Crystal record: Ge3Sb2SeS2Te3 (Cm)

This crystal was derived from Ge3Sb2Se3Te3 (Cm; itself made from Ge3Sb2Te6 by substitution) by replacing 66.7% of the Se by S in an ordered pattern.

How was it computed?
VASP relaxed the cell in r2SCAN, with PBE PAW potentials (S, Ge_d, Se, Sb, Te), a 500 eV cutoff, Gaussian smearing of 0.02 eV. That geometry also served for the hybrid HSE06 (VASP). A copy was also relaxed with PBEsol (GPAW).

Computing times, on virtual CPUs of a shared Intel Xeon server
Method | k-points | One run
r2SCAN (VASP) | 5×5×3 | not given
PBEsol (GPAW) | 5×5×3 | 5.8 min on 2 CPUs
HSE06 (VASP) | 3×3×2 | not given
One run is the wall time to compute the 11-atom cell from scratch, at fixed geometry with those k-points, plus any analysis of its bands, orbitals and charges, which differs between methods.

A machine-learned potential finds that this structure, once disturbed, distorts and gains at least 14 meV per atom. Spin-orbit coupling is left out of the properties listed below, though the crystal holds Te. The formation energy's elemental references include the S8 molecule.

Where are the atoms?
The crystal is monoclinic (Cm). Its primitive cell in POSCAR format:
Ge3Sb2SeS2Te3
1.0
6.4828 -2.9653 -0.3401
6.4828 2.9653 -0.3401
-2.9356 0 8.3549
Ge S Se Sb Te
3 2 1 2 3
Direct
0.3244 0.3244 0.6661
0.9971 0.9971 0.4769
0.6505 0.6505 0.3287
0.5037 0.5037 0.4969
0.507 0.507 0.0596
0.1827 0.1827 0.8196
0.658 0.658 0.7745
0.3458 0.3458 0.1292
0.8492 0.8492 0.7072
0.8195 0.8195 0.1831
0.1622 0.1622 0.3581

What does the calculation predict?
Property | r2SCAN | HSE06 | PBEsol
Band gap (eV) | 0.52 | 0.62 | 0.11
Formation energy (eV/atom) | −0.087 | n/a | −0.121
Volume per atom (Å³) | 28.66 | n/a | 26.29
Harmonic-mean electron mass (m_e) | 0.166 | n/a | n/a

In r2SCAN the gap is indirect; the valence edge is mainly Te p and Ge s.

What is known of its stability?
At 0 K, the machine-learned potential PET-MAD-S 1.6 finds it unstable, with imaginary vibration at the zone centre (down to 145i cm⁻¹).